Relaxed structures: MgZnSSe

Films of MgZnSSe with (11-20) faces were cut to different thicknesses. Each has the bulk's composition, and bare surfaces. Indices refer to the conventional cell of the ordered crystal (P3m1). The in-plane lattice was held at the bulk's, and all atoms relaxed.

The (11-20) surface of MgZnSSe (P3m1), 4.0 Å film, relaxed in PBE (VASP):
8
Lattice="6.9854 0 0 0 6.6401 0 0 0 15.0165" pbc="T T F"
Se 1.187 1.016 6.182
S 5.811 4.219 6.548
Zn 0.795 3.198 7.122
Mg 6.177 6.507 7.17
Mg 2.685 6.507 7.847
Zn 4.288 3.198 7.895
S 2.318 4.219 8.469
Se 4.68 1.016 8.835

The (11-20) surface of MgZnSSe (P3m1), 8.1 Å film, relaxed in PBE (VASP):
16
Lattice="6.9854 0 0 0 6.6401 0 0 0 19.0495" pbc="T T F"
Se 1.291 0.943 6.149
S 5.791 4.115 6.576
Mg 6.151 6.462 6.854
Zn 0.806 3.109 7.056
Mg 2.304 0.023 8.312
Zn 4.631 3.474 8.486
S 2.298 4.165 8.531
Se 4.671 0.948 8.575
Se 1.178 0.948 10.475
S 5.791 4.165 10.519
Zn 1.139 3.474 10.563
Mg 5.796 0.023 10.737
Zn 4.298 3.109 11.994
Mg 2.658 6.462 12.195
S 2.298 4.115 12.474
Se 4.784 0.943 12.901

The (11-20) surface of MgZnSSe (P3m1), 12.1 Å film, relaxed in PBE (VASP):
24
Lattice="6.9854 0 0 0 6.6401 0 0 0 23.0825" pbc="T T F"
Se 1.322 0.936 6.122
S 5.817 4.1 6.63
Mg 6.173 6.457 6.787
Zn 0.828 3.077 7.084
Mg 2.307 6.629 8.296
Se 4.661 0.937 8.468
Zn 4.644 3.449 8.542
S 2.312 4.14 8.581
Se 1.153 0.923 10.419
Zn 1.131 3.418 10.57
S 5.794 4.136 10.568
Mg 5.77 6.618 10.577
Zn 4.624 3.418 12.513
S 2.302 4.136 12.515
Mg 2.277 6.618 12.505
Se 4.646 0.923 12.664
Zn 1.151 3.449 14.54
S 5.805 4.14 14.502
Se 1.168 0.937 14.614
Mg 5.799 6.629 14.787
Zn 4.321 3.077 15.999
Mg 2.68 6.457 16.296
S 2.325 4.1 16.452
Se 4.815 0.936 16.961

The (11-20) surface of MgZnSSe (P3m1), 16.1 Å film, relaxed in PBE (VASP):
32
Lattice="6.9854 0 0 0 6.6401 0 0 0 27.1155" pbc="T T F"
Se 1.343 0.936 6.113
S 5.844 4.095 6.665
Mg 6.194 6.454 6.767
Zn 0.852 3.062 7.112
Mg 2.319 6.613 8.284
Se 4.668 0.933 8.43
Zn 4.666 3.441 8.576
S 2.329 4.129 8.616
Se 1.156 0.914 10.396
Mg 5.778 6.603 10.525
Zn 1.133 3.405 10.6
S 5.799 4.125 10.609
Mg 2.268 6.6 12.484
Se 4.618 0.922 12.569
Zn 4.617 3.405 12.568
S 2.297 4.124 12.563
Se 1.125 0.922 14.546
Zn 1.124 3.405 14.547
S 5.789 4.124 14.552
Mg 5.761 6.6 14.631
Zn 4.626 3.405 16.515
S 2.307 4.125 16.506
Mg 2.285 6.603 16.591
Se 4.649 0.914 16.72
Zn 1.174 3.441 18.539
S 5.822 4.129 18.5
Se 1.176 0.933 18.685
Mg 5.812 6.613 18.831
Zn 4.345 3.062 20.004
Mg 2.702 6.454 20.349
S 2.351 4.095 20.451
Se 4.836 0.936 21.003
